Relaxed structures: Hf2PtSe6

In Hf2PtSe6, every Se atom was replaced by S or Te. Each began in the structure of Hf2PtSe6, and the atoms and the lattice relaxed within its symmetry.

Hf2PtSe6 (R-3), relaxed in r2SCAN+D3(BJ) (VASP):
{"group": "R-3", "cell": {"a": 6.342, "c": 18.72}, "sites": [["Hf", "6c", 0, 0, 0.333], ["Pt", "3a", 0, 0, 0], ["Se", "18f", 0.0013, 0.3208, 0.0828]]}

Hf2PtS6 (R-3), relaxed in rev-vdW-DF2 (VASP):
{"group": "R-3", "cell": {"a": 6.102, "c": 17.658}, "sites": [["Hf", "6c", 0, 0, 0.333], ["Pt", "3a", 0, 0, 0], ["S", "18f", 0.0013, 0.3212, 0.0829]]}

Hf2PtTe6 (R-3), relaxed in rev-vdW-DF2 (VASP):
{"group": "R-3", "cell": {"a": 6.728, "c": 20.295}, "sites": [["Hf", "6c", 0, 0, 0.3327], ["Pt", "3a", 0, 0, 0], ["Te", "18f", 0.0022, 0.6816, 0.0856]]}

Hf2PtS6 (R-3), held on the lattice of Hf2PtSe6, relaxed in r2SCAN+D3(BJ) (VASP):
{"group": "R-3", "cell": {"a": 6.342, "c": 18.717}, "sites": [["Hf", "6c", 0, 0, 0.333], ["Pt", "3a", 0, 0, 0], ["S", "18f", 0.0007, 0.683, 0.0734]]}

Hf2PtS6 (R-3), held on the lattice of Hf2PtSe6, relaxed in rev-vdW-DF2 (VASP):
{"group": "R-3", "cell": {"a": 6.324, "c": 18.692}, "sites": [["Hf", "6c", 0, 0, 0.333], ["Pt", "3a", 0, 0, 0], ["S", "18f", 0.0007, 0.3186, 0.0749]]}
